Relaxed structures: Sn2ZnO3

In Sn2ZnO3, one Zn atom in 4 was replaced by Ga, Cd or Au. All runs used one cell of 24 atoms, in which the atoms and the lattice relaxed.

Ga substituting for Zn in Sn2ZnO3 (P21/m), 1 in 4, spin-polarized, relaxed in PBE+D3(BJ) (VASP):
24
Lattice="-6.035 3.9612 0.1438 6.035 3.9612 -0.1438 1.0369 -3.9612 -8.5383" pbc="T T T"
O 3.521 0.963 -7.836
O -2.514 1.017 -7.693
Sn 1.422 -2.93 -7.12
Sn 1.422 0.95 -7.12
Sn -1.694 -0.99 -7.011
Sn -1.643 2.971 -7.026
O 2.237 2.971 -6.551
O 2.308 -0.99 -6.374
O 1.33 0.974 -4.907
O 1.33 4.968 -4.907
Zn 1.469 2.971 -4.691
Ga 1.779 -0.99 -4.423
Zn -0.456 0.978 -3.914
Zn -0.456 4.963 -3.914
O -0.126 -0.99 -3.68
O -0.288 2.971 -3.672
O -1.302 0.967 -2.085
O -1.302 4.975 -2.085
Sn 2.654 0.977 -1.543
Sn 5.608 2.971 -1.548
Sn 2.654 4.965 -1.543
Sn -0.436 2.971 -1.446
O 3.502 2.971 -0.842
O -2.54 2.971 -0.674

Cd substituting for Zn in Sn2ZnO3 (P21/m), 1 in 4, relaxed in PBE+D3(BJ) (VASP):
24
Lattice="-6.0817 3.9901 0.1395 6.0817 3.9901 -0.1395 1.0461 -3.9901 -8.3812" pbc="T T T"
O 3.625 0.98 -7.741
O -2.457 1.015 -7.601
Sn 1.503 -2.883 -6.952
Sn 1.503 0.888 -6.952
Sn -1.59 2.993 -6.972
Sn -1.703 -0.998 -6.81
O 2.259 2.993 -6.512
O 2.536 -0.998 -6.224
O 1.312 1.066 -4.764
O 1.312 4.919 -4.764
Zn 1.359 2.993 -4.649
Zn -0.534 0.96 -3.903
Cd -4.139 2.993 -3.853
Zn -0.534 5.025 -3.903
O -0.593 2.993 -3.756
O -0.429 -0.998 -3.56
O -1.273 1.026 -1.989
O -1.273 4.959 -1.989
Sn -0.381 2.993 -1.48
Sn 5.573 2.993 -1.528
Sn 2.751 5.091 -1.525
Sn -3.331 4.885 -1.385
O 3.393 2.993 -1.03
O -2.417 2.993 -0.592

Au substituting for Zn in Sn2ZnO3 (P21/m), 1 in 4, relaxed in PBE+D3(BJ) (VASP):
24
Lattice="-6.1594 3.8981 0.1853 6.1594 3.8981 -0.1853 1.1361 -3.8981 -8.2934" pbc="T T T"
O 3.735 1.007 -7.71
O -2.424 0.942 -7.525
Sn -1.562 2.924 -6.884
Sn 1.625 0.865 -6.835
Sn -1.602 -0.975 -6.697
Sn -4.535 1.084 -6.65
O 2.634 -0.975 -6.316
O 2.451 2.924 -6.317
O 1.36 0.951 -4.689
O 1.36 4.897 -4.689
Zn 1.53 2.924 -4.488
Zn -0.545 0.895 -3.99
Zn -0.545 4.952 -3.99
O 5.087 2.924 -3.847
O -0.393 2.924 -3.72
Au -4.237 2.924 -3.232
O -1.254 1.052 -1.998
O -1.254 4.796 -1.998
Sn 5.628 2.924 -1.719
Sn 2.864 5.002 -1.573
Sn -0.316 2.924 -1.487
Sn -3.295 4.743 -1.388
O 3.521 2.924 -1.029
O -2.36 2.924 -0.564
